Relaxed structures: RuO2

In RuO2, a fraction x of the Ru atoms was replaced by W. Every composition used one cell of 12 atoms with 4 of these sites, and the atoms and the lattice relaxed.

RuO2 (P42/mnm), relaxed in SG4 (VASP):
{"group": "P4_2/mnm", "cell": {"a": 4.466, "c": 3.093}, "sites": [["O", "4f", 0.194, 0.806, 0.5], ["Ru", "2a", 0, 0, 0]]}

Ru3WO8 (Immm), relaxed in SG4 (VASP):
{"group": "Immm", "cell": {"a": 5.709, "b": 6.612, "c": 6.735}, "sites": [["O", "4g", 0, 0.2976, 0], ["O", "4h", 0, 0.2152, 0.5], ["O", "8m", 0.2355, 0, 0.205], ["Ru", "2b", 0, 0.5, 0.5], ["Ru", "4f", 0.2367, 0, 0.5], ["W", "2a", 0, 0, 0]]}

Ru3WO8 (Immm), relaxed in r2SCAN+D3(BJ) (our DFT code):
{"group": "Immm", "cell": {"a": 5.804, "b": 6.574, "c": 6.707}, "sites": [["O", "4g", 0, 0.2988, 0], ["O", "4h", 0, 0.2146, 0.5], ["O", "8m", 0.2332, 0, 0.2012], ["Ru", "2b", 0, 0.5, 0.5], ["Ru", "4f", 0.2349, 0, 0.5], ["W", "2a", 0, 0, 0]]}

Ru3WO8 (Immm), relaxed in HISS (our DFT code):
{"group": "Immm", "cell": {"a": 5.767, "b": 6.543, "c": 6.721}, "sites": [["O", "4g", 0, 0.2996, 0], ["O", "4h", 0, 0.2206, 0.5], ["O", "8m", 0.2313, 0, 0.1961], ["Ru", "2b", 0, 0.5, 0.5], ["Ru", "4f", 0.2246, 0, 0.5], ["W", "2a", 0, 0, 0]]}

Ru3WO8 (Immm), relaxed in LDA (SIESTA):
{"group": "Immm", "cell": {"a": 5.749, "b": 6.525, "c": 6.637}, "sites": [["O", "4g", 0, 0.2995, 0], ["O", "4h", 0, 0.2128, 0.5], ["O", "8m", 0.2362, 0, 0.2041], ["Ru", "2b", 0, 0.5, 0.5], ["Ru", "4f", 0.2385, 0, 0.5], ["W", "2a", 0, 0, 0]]}

RuWO4 (I41md), relaxed in r2SCAN (our DFT code):
{"group": "I4_1md", "cell": {"a": 6.763, "c": 5.73}, "sites": [["O", "8b", 0, 0.2001, 0.4865], ["O", "8b", 0, 0.2126, 0.0187], ["Ru", "4a", 0, 0, 0.7652], ["W", "4a", 0, 0, 0.2244]]}

RuWO4 (I41md), relaxed in SG4 (VASP):
{"group": "I4_1md", "cell": {"a": 6.763, "c": 5.679}, "sites": [["O", "8b", 0, 0.2005, 0.4887], ["O", "8b", 0, 0.2148, 0.0164], ["Ru", "4a", 0, 0, 0.7643], ["W", "4a", 0, 0, 0.2256]]}

RuWO4 (I41md), relaxed in r2SCAN+D3(BJ) (our DFT code):
{"group": "I4_1md", "cell": {"a": 6.751, "c": 5.716}, "sites": [["O", "8b", 0, 0.2003, 0.4869], ["O", "8b", 0, 0.2128, 0.0183], ["Ru", "4a", 0, 0, 0.7651], ["W", "4a", 0, 0, 0.2245]]}

RuWO4 (I41md), relaxed in HSE06 (our DFT code):
{"group": "I4_1md", "cell": {"a": 6.753, "c": 5.704}, "sites": [["O", "8b", 0, 0.2001, 0.4854], ["O", "8b", 0, 0.2109, 0.0198], ["Ru", "4a", 0, 0, 0.7666], ["W", "4a", 0, 0, 0.223]]}

RuWO4 (I41md), relaxed in HISS (our DFT code):
{"group": "I4_1md", "cell": {"a": 6.728, "c": 5.723}, "sites": [["O", "8b", 0, 0.2008, 0.4836], ["O", "8b", 0, 0.2087, 0.0219], ["Ru", "4a", 0, 0, 0.7663], ["W", "4a", 0, 0, 0.2228]]}

RuWO4 (I41md), relaxed in LDA (SIESTA):
{"group": "I4_1md", "cell": {"a": 6.693, "c": 5.666}, "sites": [["O", "8b", 0, 0.1998, 0.4892], ["O", "8b", 0, 0.2146, 0.0158], ["Ru", "4a", 0, 0, 0.7639], ["W", "4a", 0, 0, 0.2262]]}

RuW3O8 (Immm), relaxed in PBEsol (our DFT code):
{"group": "Immm", "cell": {"a": 5.52, "b": 6.867, "c": 6.888}, "sites": [["O", "4i", 0, 0, 0.2082], ["O", "4j", 0, 0.5, 0.2806], ["O", "8n", 0.2383, 0.2145, 0.5], ["Ru", "2d", 0, 0.5, 0], ["W", "2c", 0, 0, 0.5], ["W", "4e", 0.2286, 0.5, 0.5]]}

RuW3O8 (Immm), relaxed in SG4 (VASP):
{"group": "Immm", "cell": {"a": 5.52, "b": 6.883, "c": 6.903}, "sites": [["O", "4i", 0, 0, 0.2086], ["O", "4j", 0, 0.5, 0.2801], ["O", "8n", 0.2386, 0.2147, 0.5], ["Ru", "2d", 0, 0.5, 0], ["W", "2c", 0, 0, 0.5], ["W", "4e", 0.2289, 0.5, 0.5]]}

RuW3O8 (Immm), relaxed in r2SCAN+D3(BJ) (our DFT code):
{"group": "Immm", "cell": {"a": 5.572, "b": 6.846, "c": 6.883}, "sites": [["O", "4i", 0, 0, 0.2057], ["O", "4j", 0, 0.5, 0.2811], ["O", "8n", 0.2355, 0.2135, 0.5], ["Ru", "2d", 0, 0.5, 0], ["W", "2c", 0, 0, 0.5], ["W", "4e", 0.2253, 0.5, 0.5]]}

RuW3O8 (Immm), relaxed in HSE06 (our DFT code):
{"group": "Immm", "cell": {"a": 5.632, "b": 6.798, "c": 6.859}, "sites": [["O", "4i", 0, 0, 0.2003], ["O", "4j", 0, 0.5, 0.283], ["O", "8n", 0.2319, 0.2115, 0.5], ["Ru", "2d", 0, 0.5, 0], ["W", "2c", 0, 0, 0.5], ["W", "4e", 0.2235, 0.5, 0.5]]}

RuW3O8 (Immm), relaxed in HISS (our DFT code):
{"group": "Immm", "cell": {"a": 5.703, "b": 6.738, "c": 6.837}, "sites": [["O", "4i", 0, 0, 0.1912], ["O", "4j", 0, 0.5, 0.2887], ["O", "8n", 0.2347, 0.2154, 0.5], ["Ru", "2d", 0, 0.5, 0], ["W", "2c", 0, 0, 0.5], ["W", "4e", 0.2261, 0.5, 0.5]]}

RuW3O8 (Immm), relaxed in LDA (SIESTA):
{"group": "Immm", "cell": {"a": 5.496, "b": 6.821, "c": 6.832}, "sites": [["O", "4i", 0, 0, 0.2079], ["O", "4j", 0, 0.5, 0.2804], ["O", "8n", 0.2392, 0.2142, 0.5], ["Ru", "2d", 0, 0.5, 0], ["W", "2c", 0, 0, 0.5], ["W", "4e", 0.2292, 0.5, 0.5]]}

WO2 (P42/mnm), relaxed in SG4 (VASP):
{"group": "P4_2/mnm", "cell": {"a": 4.969, "c": 2.671}, "sites": [["O", "4f", 0.2199, 0.7801, 0.5], ["W", "2a", 0, 0, 0]]}

WO2 (P42/mnm), relaxed in r2SCAN+D3(BJ) (our DFT code):
{"group": "P4_2/mnm", "cell": {"a": 4.958, "c": 2.668}, "sites": [["O", "4f", 0.2203, 0.7797, 0.5], ["W", "2a", 0, 0, 0]]}
